Relaxed structures: Pt5GaAs

One point defect at a time was put into Pt5GaAs: Ga-on-As antisite; H interstitial. The perfect cell has 28 atoms. Its lattice was held, and the atoms relaxed.

Pt5GaAs (P4/mmm), relaxed in r2SCAN+SOC:
{"group": "P4/mmm", "cell": {"a": 3.947, "c": 7.066}, "sites": [["As", "1b", 0, 0, 0.5], ["Ga", "1c", 0.5, 0.5, 0], ["Pt", "1a", 0, 0, 0], ["Pt", "4i", 0, 0.5, 0.2746]]}

A neutral Ga-on-As antisite in Pt5GaAs (P4/mmm), 28-atom cell, relaxed in r2SCAN:
{"group": "I4/mmm", "cell": {"a": 7.903, "c": 14.113}, "sites": [["As", "2b", 0, 0, 0.5], ["As", "4c", 0, 0.5, 0], ["Ga", "2a", 0, 0, 0], ["Ga", "8f", 0.25, 0.25, 0.25], ["Pt", "4d", 0, 0.5, 0.25], ["Pt", "4e", 0, 0, 0.2488], ["Pt", "16n", 0, 0.2493, 0.3878], ["Pt", "16n", 0, 0.2507, 0.1121]]}

A neutral Ga-on-As antisite in Pt5GaAs (P4/mmm), 28-atom cell, relaxed in PBEsol:
{"group": "I4/mmm", "cell": {"a": 7.87, "c": 14.031}, "sites": [["As", "2b", 0, 0, 0.5], ["As", "4c", 0, 0.5, 0], ["Ga", "2a", 0, 0, 0], ["Ga", "8f", 0.25, 0.25, 0.25], ["Pt", "4d", 0, 0.5, 0.25], ["Pt", "4e", 0, 0, 0.2491], ["Pt", "16n", 0, 0.2494, 0.388], ["Pt", "16n", 0, 0.2507, 0.1121]]}

A neutral H interstitial in Pt5GaAs (P4/mmm), 28-atom cell, relaxed in r2SCAN:
{"group": "I4/mmm", "cell": {"a": 7.903, "c": 14.113}, "sites": [["As", "8h", 0.2409, 0.2409, 0], ["Ga", "4d", 0, 0.5, 0.25], ["Ga", "4e", 0, 0, 0.2491], ["H", "2b", 0, 0, 0.5], ["Pt", "8f", 0.25, 0.25, 0.25], ["Pt", "16n", 0, 0.2466, 0.3919], ["Pt", "16n", 0, 0.2529, 0.1158]]}

A neutral H interstitial in Pt5GaAs (P4/mmm), 28-atom cell, relaxed in PBEsol:
{"group": "I4/mmm", "cell": {"a": 7.87, "c": 14.031}, "sites": [["As", "8h", 0.241, 0.241, 0], ["Ga", "4d", 0, 0.5, 0.25], ["Ga", "4e", 0, 0, 0.2498], ["H", "2b", 0, 0, 0.5], ["Pt", "8f", 0.25, 0.25, 0.25], ["Pt", "16n", 0, 0.2466, 0.3921], ["Pt", "16n", 0, 0.2528, 0.1157]]}

A neutral H interstitial in Pt5GaAs (P4/mmm), 28-atom cell, relaxed in r2SCAN+SOC:
{"group": "I4/mmm", "cell": {"a": 7.893, "c": 14.133}, "sites": [["As", "8h", 0.2408, 0.2408, 0], ["Ga", "4d", 0, 0.5, 0.25], ["Ga", "4e", 0, 0, 0.2497], ["H", "2b", 0, 0, 0.5], ["Pt", "8f", 0.25, 0.25, 0.25], ["Pt", "16n", 0, 0.2469, 0.3915], ["Pt", "16n", 0, 0.2526, 0.1162]]}
